Relaxed structures from a DFT study of vanadium (V, which isn't a vacancy) on C's site in C (Fd-3m)

They can include metastable forms and reference structures, such as a clean host or a free molecule. Learned potentials proposed many of the starting structures, and made any amorphous part.

A periodic cell (C127V, charge +1), relaxed in r2SCAN:
128
Lattice="7.1195 -7.1195 0 7.1195 0 7.1195 0 -7.1195 7.1195" pbc="T T T"
C 4.866 -3.975 1.334
C 3.143 -2.253 1.335
C 6.437 -5.653 1.465
C 1.457 -0.68 1.457
C 3.994 -4.889 2.23
C 2.228 -3.125 2.23
C 7.569 -8.513 2.264
C 5.728 -6.672 2.265
C 6.673 -7.568 3.123
C 4.866 -5.785 3.144
C 8.446 -5.796 3.13
C 3.116 -4.004 3.116
C 6.658 -3.976 3.144
C 1.334 -2.254 3.144
C 4.902 -2.218 3.125
C 3.143 -0.463 3.142
C 7.565 -10.235 4.004
C 5.781 -8.457 4.007
C 9.347 -8.463 4.018
C 4.002 -6.674 4.004
C 7.558 -6.681 4.013
C 2.228 -4.889 3.995
C 5.776 -4.891 4.018
C 4.008 -3.111 4.009
C 6.675 -9.345 4.894
C 4.895 -7.565 4.894
C 8.456 -7.567 4.9
C 3.143 -5.785 4.867
C 6.673 -5.784 4.9
C 10.233 -5.787 4.896
C 1.333 -3.976 4.865
C 4.902 -3.994 4.902
C 8.453 -4.007 4.895
C 3.126 -2.219 4.901
C 6.684 -2.215 4.904
C 4.907 -0.437 4.905
C 7.569 -11.974 5.726
C 2.261 -6.671 5.729
C 5.78 -10.231 5.781
C 9.346 -10.221 5.776
C 4.006 -8.457 5.781
C 7.562 -8.454 5.785
C 11.134 -8.446 5.793
C 5.784 -6.676 5.785
C 9.343 -6.675 5.787
C 4.016 -4.891 5.777
C 7.563 -4.896 5.787
C 5.792 -3.105 5.793
C 1.456 -5.663 6.44
C 6.673 -11.116 6.67
C 4.894 -9.344 6.673
C 8.456 -9.339 6.672
C 3.122 -7.567 6.671
C 6.675 -7.564 6.674
C 10.237 -7.562 6.677
C 4.9 -5.784 6.672
C 8.455 -5.785 6.676
C 12.005 -5.778 6.674
C 3.142 -3.978 6.657
C 6.678 -4.004 6.677
C 10.233 -4.006 6.673
C 4.907 -2.215 6.683
C 8.462 -2.236 6.674
C 6.684 -0.444 6.677
C 9.377 -11.98 7.53
C 5.728 -11.973 7.566
C 4.002 -10.235 7.564
C 7.558 -10.226 7.558
C 11.134 -10.223 7.565
C 2.262 -8.51 7.567
C 5.784 -8.454 7.563
C 9.343 -8.452 7.564
C 12.919 -8.441 7.578
C 4.01 -6.681 7.559
C 7.563 -6.675 7.564
C 11.12 -6.672 7.567
C 5.786 -4.896 7.564
C 9.343 -4.896 7.564
C 7.566 -3.119 7.567
V 7.866 -13.482 7.877
C 8.446 -11.108 8.444
C 3.129 -5.794 8.445
C 6.673 -9.339 8.455
C 10.233 -9.343 8.451
C 4.9 -7.567 8.455
C 8.455 -7.563 8.454
C 12.005 -7.565 8.461
C 6.676 -5.785 8.454
C 10.232 -5.783 8.456
C 4.896 -4.007 8.452
C 8.457 -4.009 8.456
C 6.675 -2.237 8.461
C 11.124 -12.015 9.343
C 5.776 -10.221 9.348
C 9.343 -10.233 9.343
C 12.9 -10.24 9.345
C 4.016 -8.462 9.348
C 7.563 -8.452 9.343
C 11.118 -8.457 9.344
C 5.786 -6.675 9.343
C 9.343 -6.675 9.343
C 7.563 -4.896 9.343
C 9.378 -13.828 9.38
C 7.532 -11.979 9.379
C 10.231 -11.128 10.23
C 8.453 -9.343 10.232
C 12.012 -9.347 10.233
C 6.678 -7.562 10.235
C 10.233 -7.566 10.232
C 4.896 -5.787 10.232
C 8.457 -5.783 10.23
C 6.674 -4.006 10.232
C 11.134 -13.793 11.135
C 9.343 -12.015 11.125
C 12.9 -12.013 11.119
C 7.564 -10.223 11.135
C 11.12 -10.236 11.122
C 9.344 -8.458 11.118
C 5.792 -8.446 11.134
C 7.566 -6.672 11.12
C 12.012 -11.125 12.011
C 10.233 -9.347 12.011
C 8.462 -7.565 12.003
C 6.675 -5.778 12.002
C 12.918 -13.781 12.917
C 11.118 -12.014 12.901
C 9.343 -10.24 12.901
C 7.577 -8.44 12.918

A periodic cell (C127V, charge -1, atomic moments summing to 1.7 μB), relaxed in r2SCAN:
128
Lattice="7.1195 -7.1195 0 7.1195 0 7.1195 0 -7.1195 7.1195" pbc="T T T"
C 4.874 -3.982 1.327
C 3.137 -2.245 1.328
C 6.52 -5.627 1.49
C 1.487 -0.593 1.48
C 3.998 -4.893 2.224
C 2.227 -3.121 2.225
C 7.585 -8.485 2.254
C 5.753 -6.657 2.254
C 6.679 -7.562 3.116
C 4.873 -5.79 3.135
C 8.454 -5.788 3.115
C 3.115 -4.006 3.112
C 6.681 -3.983 3.134
C 1.331 -2.246 3.133
C 4.897 -2.224 3.112
C 3.137 -0.44 3.133
C 7.567 -10.234 4.002
C 5.786 -8.453 4.003
C 9.345 -8.457 4.008
C 4.004 -6.672 4.003
C 7.564 -6.675 4.003
C 2.226 -4.893 3.997
C 5.782 -4.893 4.009
C 4.005 -3.115 4.003
C 6.676 -9.344 4.893
C 4.896 -7.565 4.893
C 8.456 -7.564 4.894
C 3.137 -5.79 4.872
C 6.676 -5.785 4.894
C 10.235 -5.785 4.893
C 1.33 -3.984 4.871
C 4.897 -4.006 4.894
C 8.456 -4.006 4.893
C 3.115 -2.224 4.893
C 6.681 -2.247 4.871
C 4.873 -0.439 4.87
C 7.586 -11.983 5.751
C 5.785 -10.234 5.784
C 9.346 -10.229 5.78
C 4.005 -8.453 5.784
C 7.564 -8.454 5.783
C 11.117 -8.457 5.78
C 2.255 -6.656 5.753
C 5.785 -6.675 5.783
C 9.344 -6.675 5.783
C 4.011 -4.893 5.78
C 7.564 -4.896 5.783
C 5.782 -3.122 5.781
C 1.487 -5.637 6.524
C 6.52 -0.603 6.514
C 6.679 -11.122 6.674
C 4.896 -9.344 6.672
C 8.456 -9.343 6.672
C 3.12 -7.562 6.674
C 6.676 -7.565 6.672
C 10.234 -7.565 6.672
C 4.898 -5.785 6.672
C 8.456 -5.785 6.672
C 12.013 -5.788 6.675
C 3.137 -3.985 6.677
C 6.676 -4.006 6.673
C 10.235 -4.005 6.672
C 4.874 -2.248 6.678
C 8.454 -2.227 6.675
C 9.373 -11.986 7.544
C 12.873 -8.486 7.546
V 7.543 -13.794 7.562
C 5.753 -11.983 7.578
C 4.003 -10.234 7.565
C 7.564 -10.234 7.562
C 11.123 -10.235 7.559
C 2.254 -8.483 7.58
C 5.785 -8.454 7.562
C 9.344 -8.454 7.562
C 4.005 -6.675 7.562
C 7.564 -6.675 7.562
C 11.123 -6.675 7.562
C 5.785 -4.896 7.562
C 9.344 -4.896 7.562
C 7.564 -3.116 7.562
C 8.454 -11.123 8.449
C 12.013 -7.562 8.449
C 6.676 -9.343 8.452
C 10.235 -9.344 8.452
C 4.897 -7.565 8.452
C 8.456 -7.565 8.452
C 3.119 -5.787 8.45
C 6.676 -5.785 8.452
C 10.234 -5.785 8.452
C 4.897 -4.005 8.452
C 8.456 -4.006 8.452
C 6.679 -2.228 8.45
C 11.125 -12.016 9.34
C 5.782 -10.228 9.344
C 9.343 -10.234 9.341
C 12.905 -10.235 9.341
C 4.011 -8.456 9.344
C 7.564 -8.454 9.341
C 11.123 -8.453 9.34
C 5.785 -6.675 9.341
C 9.343 -6.675 9.341
C 7.564 -4.896 9.341
C 9.373 -13.813 9.371
C 7.55 -11.986 9.371
C 10.235 -11.126 10.231
C 8.456 -9.344 10.231
C 12.016 -9.344 10.231
C 6.676 -7.565 10.23
C 10.235 -7.565 10.232
C 4.896 -5.785 10.231
C 8.456 -5.785 10.231
C 6.676 -4.005 10.232
C 11.123 -13.797 11.121
C 9.343 -12.016 11.123
C 12.905 -12.016 11.121
C 7.562 -10.234 11.122
C 11.124 -10.235 11.122
C 5.782 -8.456 11.115
C 9.342 -8.454 11.121
C 7.564 -6.675 11.121
C 12.017 -11.125 12.013
C 10.235 -9.344 12.013
C 8.455 -7.561 12.01
C 6.679 -5.787 12.008
C 12.873 -13.812 12.87
C 11.123 -12.016 12.903
C 9.342 -10.235 12.903
C 7.55 -8.484 12.872

A periodic cell (C127V, charge -3), relaxed in r2SCAN:
128
Lattice="7.1195 -7.1195 0 7.1195 0 7.1195 0 -7.1195 7.1195" pbc="T T T"
C 4.873 -3.979 1.328
C 3.134 -2.242 1.324
C 6.536 -5.655 1.47
C 1.479 -0.593 1.494
C 3.998 -4.89 2.229
C 2.223 -3.116 2.228
C 7.584 -8.481 2.261
C 5.752 -6.649 2.252
C 6.675 -7.557 3.114
C 4.872 -5.791 3.142
C 8.45 -5.784 3.117
C 3.112 -4.004 3.114
C 6.687 -3.981 3.138
C 1.322 -2.243 3.14
C 4.896 -2.22 3.115
C 3.135 -0.429 3.14
C 7.567 -10.23 4.007
C 9.341 -8.451 4.014
C 5.779 -8.45 4.008
C 3.999 -6.665 4.007
C 7.559 -6.671 4.001
C 2.223 -4.89 4.001
C 5.779 -4.89 4.011
C 4.002 -3.111 4.007
C 6.668 -9.342 4.898
C 4.89 -7.564 4.896
C 8.451 -7.56 4.896
C 3.135 -5.794 4.875
C 6.672 -5.781 4.896
C 10.233 -5.778 4.896
C 1.321 -3.979 4.874
C 4.896 -4.003 4.898
C 8.454 -3.998 4.894
C 3.111 -2.218 4.9
C 6.687 -2.241 4.877
C 4.872 -0.431 4.872
C 7.584 -11.98 5.753
C 5.779 -10.233 5.791
C 9.341 -10.226 5.786
C 7.559 -8.451 5.787
C 11.117 -8.451 5.785
C 3.997 -8.449 5.788
C 5.778 -6.671 5.788
C 9.34 -6.67 5.787
C 2.246 -6.648 5.755
C 4.005 -4.889 5.785
C 7.56 -4.89 5.786
C 5.778 -3.114 5.786
C 1.48 -5.63 6.519
C 6.536 -0.567 6.544
C 6.678 -11.129 6.681
C 4.889 -9.343 6.673
C 8.451 -9.343 6.677
C 3.105 -7.555 6.682
C 6.67 -7.562 6.676
C 10.234 -7.56 6.678
C 4.887 -5.781 6.676
C 8.451 -5.779 6.676
C 12.015 -5.786 6.68
C 3.133 -3.981 6.69
C 6.672 -3.998 6.677
C 10.232 -4 6.675
C 4.874 -2.241 6.687
C 8.447 -2.216 6.68
C 9.361 -11.985 7.543
C 12.876 -8.469 7.545
V 7.597 -13.79 7.567
C 5.755 -11.991 7.589
C 4 -10.232 7.572
C 7.559 -10.239 7.567
C 11.12 -10.23 7.559
C 2.242 -8.477 7.591
C 5.778 -8.452 7.567
C 9.34 -8.452 7.568
C 3.989 -6.671 7.567
C 7.558 -6.671 7.566
C 11.127 -6.671 7.567
C 5.777 -4.89 7.566
C 9.34 -4.89 7.566
C 7.559 -3.103 7.566
C 8.447 -11.125 8.454
C 6.673 -9.343 8.456
C 10.233 -9.343 8.458
C 4.887 -7.562 8.457
C 8.45 -7.562 8.458
C 12.015 -7.556 8.454
C 3.104 -5.787 8.452
C 6.669 -5.78 8.457
C 10.233 -5.782 8.456
C 4.889 -3.999 8.459
C 8.451 -3.998 8.457
C 6.678 -2.214 8.452
C 11.117 -12.013 9.344
C 5.78 -10.228 9.348
C 9.334 -10.233 9.343
C 12.9 -10.23 9.342
C 4.004 -8.452 9.348
C 7.56 -8.452 9.348
C 11.119 -8.448 9.343
C 5.778 -6.671 9.345
C 9.339 -6.672 9.346
C 7.559 -4.891 9.345
C 9.365 -13.814 9.379
C 7.538 -11.988 9.372
C 10.229 -11.123 10.234
C 8.454 -9.343 10.239
C 12.011 -9.34 10.235
C 6.672 -7.561 10.238
C 10.233 -7.563 10.237
C 4.889 -5.779 10.238
C 8.451 -5.78 10.238
C 6.669 -4 10.236
C 11.119 -13.798 11.127
C 9.335 -12.012 11.126
C 12.899 -12.013 11.124
C 7.556 -10.23 11.127
C 11.117 -10.23 11.126
C 5.779 -8.453 11.123
C 9.335 -8.449 11.127
C 7.559 -6.671 11.131
C 12.01 -11.122 12.015
C 10.228 -9.339 12.018
C 8.449 -7.558 12.017
C 6.676 -5.785 12.019
C 12.872 -13.812 12.882
C 11.12 -12.013 12.91
C 9.334 -10.228 12.91
C 7.539 -8.472 12.882

A periodic cell (C127V, charge -2, atomic moments summing to 1.2 μB), relaxed in r2SCAN:
128
Lattice="7.1195 -7.1195 0 7.1195 0 7.1195 0 -7.1195 7.1195" pbc="T T T"
C 4.873 -3.98 1.326
C 3.138 -2.245 1.326
C 6.525 -5.633 1.482
C 1.485 -0.591 1.485
C 5.754 -6.655 2.247
C 3.998 -4.892 2.224
C 2.227 -3.122 2.225
C 7.589 -8.485 2.252
C 6.679 -7.562 3.109
C 4.874 -5.794 3.132
C 8.454 -5.788 3.111
C 3.114 -4.008 3.113
C 6.686 -3.981 3.133
C 1.328 -2.248 3.133
C 4.9 -2.222 3.114
C 3.14 -0.437 3.134
C 7.571 -10.234 4.002
C 5.784 -8.454 4.003
C 9.344 -8.456 4.008
C 4.005 -6.67 4.001
C 7.565 -6.676 3.996
C 2.225 -4.894 3.998
C 5.783 -4.895 4.005
C 4.006 -3.115 4.003
C 6.675 -9.345 4.892
C 4.896 -7.566 4.89
C 8.456 -7.563 4.892
C 3.141 -5.793 4.871
C 6.678 -5.785 4.891
C 10.237 -5.785 4.892
C 1.327 -3.983 4.871
C 4.9 -4.008 4.892
C 8.456 -4.005 4.891
C 3.114 -2.223 4.892
C 6.685 -2.249 4.873
C 4.874 -0.436 4.873
C 7.589 -11.984 5.754
C 5.784 -10.233 5.786
C 9.345 -10.228 5.779
C 4.005 -8.452 5.785
C 7.564 -8.454 5.782
C 11.117 -8.458 5.781
C 2.254 -6.651 5.755
C 5.785 -6.675 5.781
C 9.344 -6.674 5.784
C 4.011 -4.894 5.78
C 7.564 -4.895 5.783
C 5.781 -3.122 5.781
C 1.485 -5.639 6.52
C 6.525 -0.598 6.523
C 6.679 -11.123 6.674
C 4.894 -9.345 6.672
C 8.455 -9.344 6.671
C 3.118 -7.561 6.674
C 6.676 -7.565 6.671
C 10.236 -7.565 6.672
C 4.896 -5.786 6.67
C 8.455 -5.784 6.672
C 12.013 -5.787 6.674
C 3.136 -3.984 6.679
C 6.676 -4.006 6.672
C 10.235 -4.002 6.672
C 4.873 -2.25 6.68
C 8.454 -2.226 6.674
C 9.373 -11.985 7.539
C 12.872 -8.487 7.54
V 7.553 -13.795 7.562
C 5.752 -11.982 7.584
C 4.003 -10.234 7.569
C 7.563 -10.236 7.562
C 11.122 -10.236 7.555
C 2.254 -8.484 7.585
C 5.785 -8.454 7.562
C 9.343 -8.455 7.562
C 4.003 -6.674 7.562
C 7.564 -6.675 7.562
C 11.125 -6.674 7.562
C 5.783 -4.896 7.562
C 9.343 -4.894 7.562
C 7.564 -3.114 7.562
C 8.454 -11.123 8.45
C 12.012 -7.563 8.45
C 6.68 -2.227 8.45
C 6.676 -9.344 8.453
C 10.236 -9.346 8.451
C 4.895 -7.565 8.453
C 8.455 -7.566 8.453
C 3.116 -5.789 8.451
C 6.675 -5.785 8.452
C 10.235 -5.785 8.453
C 4.895 -4.004 8.453
C 8.455 -4.005 8.453
C 11.124 -12.018 9.338
C 5.782 -10.228 9.344
C 9.341 -10.235 9.338
C 12.905 -10.236 9.339
C 4.012 -8.456 9.346
C 7.564 -8.453 9.342
C 11.122 -8.454 9.339
C 5.784 -6.675 9.342
C 9.342 -6.675 9.342
C 7.564 -4.896 9.341
C 9.372 -13.819 9.371
C 7.545 -11.987 9.367
C 10.236 -11.126 10.23
C 8.457 -9.345 10.232
C 12.016 -9.344 10.231
C 6.677 -7.563 10.233
C 10.236 -7.565 10.232
C 4.896 -5.784 10.234
C 8.455 -5.785 10.233
C 6.676 -4.005 10.233
C 11.124 -13.799 11.123
C 9.343 -12.014 11.122
C 12.904 -12.015 11.122
C 7.562 -10.234 11.122
C 11.124 -10.234 11.122
C 5.783 -8.455 11.119
C 9.342 -8.455 11.121
C 7.565 -6.675 11.128
C 12.016 -11.125 12.013
C 10.234 -9.343 12.014
C 8.455 -7.562 12.014
C 6.68 -5.787 12.015
C 12.874 -13.814 12.877
C 11.122 -12.015 12.905
C 9.34 -10.234 12.905
C 7.545 -8.482 12.877

A periodic cell (C127V, charge -2, atomic moments summing to 2.2 μB), relaxed in r2SCAN:
128
Lattice="7.1195 -7.1195 0 7.1195 0 7.1195 0 -7.1195 7.1195" pbc="T T T"
C 4.874 -3.984 1.324
C 3.138 -2.247 1.327
C 6.525 -5.641 1.482
C 1.49 -0.608 1.498
C 3.999 -4.896 2.224
C 2.225 -3.12 2.228
C 7.587 -8.483 2.252
C 5.758 -6.652 2.251
C 6.681 -7.563 3.11
C 4.872 -5.794 3.135
C 8.453 -5.791 3.112
C 3.114 -4.005 3.111
C 6.681 -3.985 3.134
C 1.332 -2.255 3.138
C 4.899 -2.226 3.11
C 3.14 -0.439 3.136
C 7.574 -10.234 4.003
C 5.786 -8.453 4.004
C 9.345 -8.459 4.009
C 4.003 -6.669 4.002
C 7.564 -6.676 4.002
C 2.226 -4.891 3.996
C 5.78 -4.893 4.009
C 4.002 -3.115 4.003
C 6.675 -9.346 4.893
C 4.894 -7.565 4.893
C 8.455 -7.563 4.895
C 3.14 -5.792 4.869
C 6.675 -5.785 4.893
C 10.236 -5.786 4.894
C 1.332 -3.975 4.867
C 4.899 -4.004 4.895
C 8.456 -4.005 4.893
C 3.114 -2.225 4.894
C 6.681 -2.245 4.871
C 4.872 -0.436 4.87
C 2.254 -6.651 5.75
C 7.587 -11.987 5.753
C 5.786 -10.232 5.783
C 9.344 -10.229 5.777
C 4.005 -8.453 5.784
C 7.565 -8.454 5.783
C 11.118 -8.454 5.781
C 5.784 -6.675 5.782
C 9.343 -6.676 5.782
C 4.009 -4.891 5.779
C 7.563 -4.894 5.782
C 5.78 -3.121 5.78
C 1.491 -5.622 6.506
C 6.524 -0.59 6.521
C 6.68 -11.127 6.673
C 4.895 -9.345 6.671
C 8.454 -9.342 6.673
C 3.113 -7.562 6.675
C 6.675 -7.565 6.672
C 10.236 -7.565 6.672
C 4.896 -5.785 6.672
C 8.456 -5.784 6.672
C 12.016 -5.788 6.675
C 3.137 -3.983 6.679
C 6.674 -4.005 6.673
C 10.235 -4.006 6.672
C 4.874 -2.246 6.681
C 8.453 -2.223 6.677
C 9.372 -11.984 7.538
C 12.878 -8.478 7.541
V 7.588 -13.796 7.56
C 5.759 -11.991 7.583
C 4.003 -10.235 7.568
C 7.564 -10.236 7.561
C 11.123 -10.234 7.557
C 2.253 -8.485 7.587
C 5.784 -8.456 7.562
C 9.343 -8.454 7.562
C 4.001 -6.675 7.562
C 7.563 -6.675 7.562
C 11.123 -6.675 7.562
C 5.783 -4.894 7.562
C 9.343 -4.895 7.562
C 7.564 -3.113 7.563
C 8.453 -11.126 8.448
C 12.016 -7.561 8.449
C 3.113 -5.788 8.45
C 6.675 -9.344 8.452
C 10.235 -9.343 8.452
C 4.896 -7.565 8.452
C 8.456 -7.565 8.452
C 6.675 -5.785 8.452
C 10.236 -5.785 8.453
C 4.895 -4.005 8.453
C 8.454 -4.007 8.451
C 6.68 -2.222 8.451
C 11.124 -12.017 9.341
C 5.78 -10.228 9.345
C 9.341 -10.234 9.34
C 12.906 -10.237 9.341
C 4.009 -8.458 9.346
C 7.563 -8.455 9.342
C 11.122 -8.451 9.339
C 5.783 -6.675 9.343
C 9.343 -6.673 9.343
C 7.565 -4.896 9.341
C 9.373 -13.819 9.375
C 7.542 -11.991 9.369
C 10.233 -11.126 10.231
C 8.456 -9.345 10.232
C 12.017 -9.343 10.231
C 6.674 -7.564 10.231
C 10.235 -7.564 10.231
C 4.894 -5.784 10.232
C 8.455 -5.787 10.229
C 6.676 -4.004 10.232
C 11.122 -13.8 11.122
C 9.341 -12.016 11.123
C 12.905 -12.016 11.12
C 7.558 -10.235 11.122
C 11.123 -10.234 11.122
C 5.78 -8.457 11.115
C 9.341 -8.453 11.12
C 7.564 -6.674 11.123
C 12.016 -11.126 12.013
C 10.232 -9.343 12.013
C 8.453 -7.559 12.013
C 6.681 -5.786 12.014
C 12.877 -13.817 12.873
C 11.122 -12.018 12.905
C 9.34 -10.235 12.903
C 7.542 -8.478 12.875

A periodic cell (C127V, atomic moments summing to 0.9 μB), relaxed in r2SCAN:
128
Lattice="7.1195 -7.1195 0 7.1195 0 7.1195 0 -7.1195 7.1195" pbc="T T T"
C 4.869 -3.98 1.331
C 3.138 -2.243 1.329
C 6.513 -5.618 1.497
C 1.493 -0.568 1.453
C 7.577 -8.472 2.239
C 3.994 -4.891 2.226
C 2.226 -3.118 2.223
C 5.746 -6.66 2.257
C 6.677 -7.559 3.116
C 4.869 -5.787 3.136
C 8.458 -5.787 3.116
C 3.112 -4.004 3.113
C 6.678 -3.983 3.134
C 1.333 -2.238 3.125
C 4.897 -2.224 3.112
C 3.137 -0.442 3.13
C 7.566 -10.235 4.002
C 5.787 -8.454 4.002
C 9.345 -8.455 4.005
C 4.003 -6.674 4.004
C 7.565 -6.673 4.003
C 2.226 -4.894 3.999
C 5.781 -4.893 4.009
C 4.003 -3.115 4.003
C 6.677 -9.344 4.892
C 4.9 -7.565 4.891
C 8.456 -7.565 4.893
C 3.138 -5.788 4.875
C 6.677 -5.784 4.894
C 10.234 -5.785 4.892
C 1.334 -3.991 4.879
C 4.897 -4.006 4.893
C 8.457 -4.006 4.893
C 3.112 -2.226 4.892
C 6.678 -2.247 4.871
C 4.87 -0.444 4.869
C 7.578 -11.997 5.766
C 5.787 -10.234 5.783
C 9.346 -10.231 5.782
C 4.012 -8.456 5.781
C 7.565 -8.454 5.782
C 11.113 -8.458 5.779
C 2.263 -6.666 5.756
C 5.787 -6.675 5.782
C 9.342 -6.674 5.782
C 4.013 -4.894 5.781
C 7.565 -4.896 5.782
C 5.781 -3.123 5.78
C 1.496 -5.66 6.55
C 6.513 -0.613 6.509
C 6.677 -11.12 6.678
C 4.9 -9.345 6.672
C 8.456 -9.344 6.672
C 3.132 -7.567 6.67
C 6.678 -7.565 6.672
C 10.23 -7.566 6.671
C 4.902 -5.785 6.672
C 8.455 -5.785 6.672
C 12.004 -5.787 6.675
C 3.138 -3.986 6.675
C 6.677 -4.007 6.671
C 10.235 -4.005 6.672
C 4.869 -2.25 6.674
C 8.458 -2.23 6.674
C 12.864 -8.492 7.548
V 7.499 -13.791 7.559
C 5.745 -11.978 7.577
C 9.383 -11.986 7.554
C 4.003 -10.232 7.563
C 7.565 -10.233 7.564
C 11.123 -10.236 7.562
C 2.263 -8.482 7.57
C 5.787 -8.454 7.562
C 9.342 -8.455 7.563
C 4.013 -6.675 7.562
C 7.565 -6.675 7.562
C 11.116 -6.675 7.562
C 5.787 -4.895 7.562
C 9.342 -4.895 7.562
C 7.565 -3.117 7.561
C 12.004 -7.563 8.45
C 6.677 -2.23 8.447
C 8.458 -11.12 8.45
C 6.677 -9.343 8.453
C 10.234 -9.345 8.452
C 4.902 -7.565 8.453
C 8.455 -7.565 8.452
C 3.132 -5.783 8.454
C 6.678 -5.785 8.452
C 10.23 -5.784 8.453
C 4.9 -4.005 8.452
C 8.456 -4.006 8.452
C 11.132 -12.013 9.344
C 5.781 -10.227 9.344
C 9.345 -10.233 9.342
C 12.906 -10.235 9.342
C 4.012 -8.456 9.343
C 7.565 -8.454 9.342
C 11.121 -8.455 9.342
C 5.787 -6.675 9.342
C 9.342 -6.675 9.342
C 7.565 -4.896 9.342
C 9.381 -13.803 9.368
C 7.558 -11.985 9.37
C 10.237 -11.125 10.232
C 8.457 -9.344 10.232
C 12.017 -9.344 10.231
C 6.677 -7.566 10.231
C 10.235 -7.565 10.232
C 4.9 -5.785 10.233
C 8.456 -5.785 10.232
C 6.677 -4.005 10.232
C 11.123 -13.795 11.12
C 9.344 -12.014 11.123
C 12.906 -12.015 11.123
C 7.564 -10.234 11.122
C 11.125 -10.235 11.122
C 5.781 -8.457 11.115
C 9.345 -8.455 11.121
C 7.565 -6.676 11.121
C 12.017 -11.126 12.013
C 10.238 -9.344 12.012
C 8.458 -7.562 12.008
C 6.677 -5.791 12.009
C 12.865 -13.809 12.868
C 11.121 -12.014 12.902
C 9.345 -10.236 12.901
C 7.558 -8.484 12.874

A periodic cell (C127V, charge +1), relaxed in r2SCAN:
128
Lattice="7.1195 -7.1195 0 7.1195 0 7.1195 0 -7.1195 7.1195" pbc="T T T"
C 4.88 -3.971 1.337
C 3.118 -2.207 1.313
C 1.347 -0.431 1.312
C 6.561 -5.652 1.558
C 7.563 -8.435 2.197
C 4.002 -4.884 2.218
C 2.228 -3.098 2.202
C 5.755 -6.664 2.268
C 6.681 -7.558 3.111
C 4.877 -5.778 3.131
C 8.468 -5.773 3.111
C 3.12 -3.988 3.095
C 6.685 -3.97 3.129
C 1.34 -2.208 3.09
C 4.896 -2.212 3.094
C 3.118 -0.43 3.09
C 7.573 -10.216 3.981
C 5.795 -8.449 3.995
C 9.347 -8.439 3.98
C 4.015 -6.667 3.992
C 7.574 -6.667 3.995
C 2.242 -4.884 3.979
C 5.791 -4.884 4.003
C 4.011 -3.104 3.987
C 6.688 -9.337 4.882
C 4.909 -7.558 4.882
C 8.465 -7.555 4.881
C 3.155 -5.777 4.854
C 6.687 -5.778 4.885
C 10.246 -5.779 4.881
C 1.364 -3.973 4.856
C 4.906 -3.998 4.88
C 8.468 -4 4.883
C 3.12 -2.212 4.87
C 6.686 -2.247 4.853
C 4.881 -0.455 4.854
C 7.607 -11.972 5.737
C 2.293 -6.664 5.733
C 5.795 -10.227 5.771
C 9.362 -10.214 5.767
C 4.022 -8.45 5.769
C 11.121 -8.455 5.766
C 7.575 -8.445 5.77
C 5.797 -6.668 5.772
C 9.354 -6.667 5.772
C 4.026 -4.883 5.767
C 7.575 -4.889 5.772
C 5.79 -3.119 5.766
C 1.582 -5.659 6.543
C 6.561 -0.677 6.536
C 6.697 -11.101 6.67
C 4.909 -9.336 6.663
C 8.469 -9.332 6.659
C 3.141 -7.559 6.654
C 6.688 -7.557 6.661
C 10.241 -7.56 6.66
C 4.912 -5.776 6.66
C 8.465 -5.779 6.661
C 12.01 -5.788 6.671
C 3.155 -3.97 6.66
C 6.687 -4.001 6.66
C 10.246 -3.999 6.663
C 4.877 -2.248 6.661
C 8.469 -2.229 6.654
V 7.264 -13.484 7.247
C 9.412 -11.97 7.548
C 4.005 -10.217 7.549
C 12.875 -8.505 7.548
C 2.224 -8.434 7.537
C 4.02 -6.665 7.548
C 9.352 -4.889 7.55
C 7.574 -3.111 7.549
C 5.761 -11.973 7.581
C 7.582 -10.219 7.556
C 11.134 -10.228 7.55
C 5.796 -8.445 7.551
C 9.354 -8.447 7.552
C 7.575 -6.668 7.551
C 11.126 -6.673 7.557
C 5.797 -4.888 7.551
C 8.47 -11.11 8.442
C 6.686 -9.332 8.442
C 10.246 -9.337 8.441
C 4.907 -7.555 8.438
C 8.466 -7.558 8.441
C 12.019 -7.559 8.442
C 3.14 -5.771 8.442
C 6.687 -5.778 8.44
C 10.24 -5.776 8.443
C 4.908 -4 8.441
C 8.464 -3.998 8.438
C 6.68 -2.23 8.442
C 9.343 -13.775 9.316
C 11.141 -12.006 9.334
C 5.791 -10.214 9.337
C 9.357 -10.224 9.333
C 12.913 -10.233 9.333
C 4.006 -8.439 9.322
C 7.576 -8.447 9.33
C 11.132 -8.45 9.334
C 5.796 -6.668 9.329
C 9.354 -6.669 9.33
C 7.574 -4.888 9.328
C 7.576 -11.969 9.384
C 10.248 -11.119 10.222
C 8.467 -9.337 10.221
C 12.028 -9.34 10.223
C 6.686 -7.56 10.216
C 10.247 -7.557 10.221
C 4.909 -5.779 10.22
C 8.469 -5.776 10.215
C 6.689 -3.999 10.22
C 11.125 -13.786 11.1
C 9.357 -12.007 11.115
C 12.915 -12.007 11.109
C 7.576 -10.229 11.111
C 11.136 -10.23 11.111
C 5.79 -8.456 11.097
C 9.358 -8.45 11.108
C 7.58 -6.672 11.102
C 12.029 -11.121 12.003
C 10.25 -9.34 12.001
C 8.469 -7.558 11.992
C 6.697 -5.786 11.985
C 12.88 -13.817 12.856
C 11.133 -12.008 12.891
C 9.359 -10.232 12.889
C 7.576 -8.501 12.852
